Relaxed structures: Y3Sc4InN8

One point defect at a time was put into Y3Sc4InN8: N vacancy (next to 4 Sc and 2 Y); Y-on-Sc antisite; Y vacancy (site 2 of 3). The perfect cell has 32 atoms. Its lattice was held, and the atoms relaxed.

A neutral N vacancy (next to 4 Sc and 2 Y) in Y3Sc4InN8 (Pmmm), 32-atom cell, relaxed in PBEsol:
{"group": "Fmm2", "cell": {"a": 6.599, "b": 13.115, "c": 18.632}, "sites": [["In", "8c", 0, 0.2493, 0.4989], ["N", "4a", 0, 0, 0.1241], ["N", "4a", 0, 0, 0.3774], ["N", "4a", 0, 0, 0.8742], ["N", "8c", 0, 0.2483, 0.125], ["N", "8c", 0, 0.25, 0.3755], ["N", "16e", 0.249, 0.1258, 0.5012], ["N", "16e", 0.2499, 0.1249, 0.7485], ["Sc", "16e", 0.2355, 0.1317, 0.1241], ["Sc", "16e", 0.2496, 0.1262, 0.3761], ["Y", "4a", 0, 0, 0.2498], ["Y", "4a", 0, 0, 0.499], ["Y", "4a", 0, 0, 0.7511], ["Y", "4a", 0, 0, 0.9998], ["Y", "8c", 0, 0.2486, 0.7511]]}

A neutral Y-on-Sc antisite in Y3Sc4InN8 (Pmmm), 32-atom cell, relaxed in PBEsol:
32
Lattice="6.5987 0 0 3.2993 -6.5575 0 -3.2993 0 -9.3158" pbc="T T T"
Y 1.654 -6.556 -9.304
Y 4.944 -6.556 -9.304
N 3.299 -4.92 -9.271
Y 1.641 -3.291 -9.3
Y 4.957 -3.291 -9.3
N 0 -1.644 -9.282
N 0 -4.925 -9.247
N 3.299 -1.645 -9.228
N 1.651 -6.531 -6.976
N 4.947 -6.531 -6.976
Sc 0 -4.91 -6.99
Sc 3.299 -4.912 -6.985
N 1.654 -3.269 -6.981
N 4.945 -3.269 -6.981
Sc 0 -1.662 -6.976
Sc 3.299 -1.672 -6.981
Y 1.639 -6.543 -4.689
Y 4.96 -6.543 -4.689
N 3.299 -4.912 -4.65
In 1.658 -3.285 -4.684
In 4.94 -3.285 -4.684
N 0 -1.635 -4.731
N 6.599 -4.894 -4.642
N 3.299 -1.648 -4.645
Sc 6.599 -4.961 -2.362
Sc 3.299 -4.87 -2.389
Y 0 -1.677 -2.383
Sc 3.299 -1.664 -2.368
N 5.002 -6.517 -2.341
N 8.195 -6.517 -2.341
N 1.711 -3.308 -2.316
N 4.887 -3.308 -2.316

A neutral Y vacancy (site 2 of 3) in Y3Sc4InN8 (Pmmm), 32-atom cell, spin-polarized, relaxed in PBEsol:
{"group": "Fmmm", "cell": {"a": 6.599, "b": 13.115, "c": 18.632}, "sites": [["In", "8c", 0, 0.25, 0.25], ["N", "8i", 0, 0, 0.1293], ["N", "8i", 0, 0, 0.3754], ["N", "16k", 0.25, 0.126, 0.25], ["N", "16m", 0, 0.2447, 0.1248], ["N", "16o", 0.2321, 0.1307, 0.5], ["Sc", "32p", 0.2437, 0.1241, 0.1236], ["Y", "4b", 0, 0, 0.5], ["Y", "8h", 0, 0.2401, 0], ["Y", "8i", 0, 0, 0.2513]]}
